Crystal record: MgAu2SnSe4 (C2/m)

MgAu2SnSe4 was modelled from MgAg2SnSe4 (C2/m; itself made from AgAsSe2 by substitution) by replacing Ag by Au.

How was it computed?
VASP relaxed the cell in PBE, with PBE PAW potentials (Mg, Se, Sn_d, Au), a 500 eV cutoff, Gaussian smearing of 0.1 eV. A copy was also relaxed with the machine-learned potential PET-OMAD-S.

Computing times, on virtual CPUs of a shared server
Method | k-points | One run
PBE (VASP) | 10×10×6 | not given
MS2 (GPAW) | 10×10×6 | 14 min on 8 CPUs
PET-OMAD-S | n/a | under 1 s on 1 CPU
One run is the wall time to compute the 8-atom cell from scratch, at fixed geometry with those k-points, plus any analysis of its bands, orbitals and charges, which differs between methods.

The cell's proportions changed by 26% as it relaxed. The density of states is a broadened average over interpolated bands, and can be 20% or more from the value at the Fermi level itself.

What does the calculation predict?
Formation energy (eV/atom): PBE gives −0.349, PET-OMAD-S gives −0.331
Volume per atom (Å³): PBE gives 24.32, PET-OMAD-S gives 23.12
Bulk modulus (GPa): PET-OMAD-S gives 53
Density of states at E_F (states/eV per atom): PBE gives 0.36

It has no band gap in PBE, and the states at the Fermi level are mainly Se p and Au d.

What is known of its stability?
At 0 K, PET-OMAD-S finds no imaginary vibration in a supercell of 64 atoms.

Where are the atoms?
The crystal is monoclinic (C2/m). Its primitive cell in POSCAR format:
MgAu2SnSe4
1.0
6.6493 -1.9478 0.8824
6.6493 1.9478 0.8824
-0.2585 0 7.4761
Mg Se Au Sn
1 4 2 1
Direct
0 0 0
0.1181 0.1181 0.2786
0.3814 0.3814 0.198
0.6186 0.6186 0.802
0.8819 0.8819 0.7214
0.7492 0.7492 0.2176
0.2508 0.2508 0.7824
0.5 0.5 0.5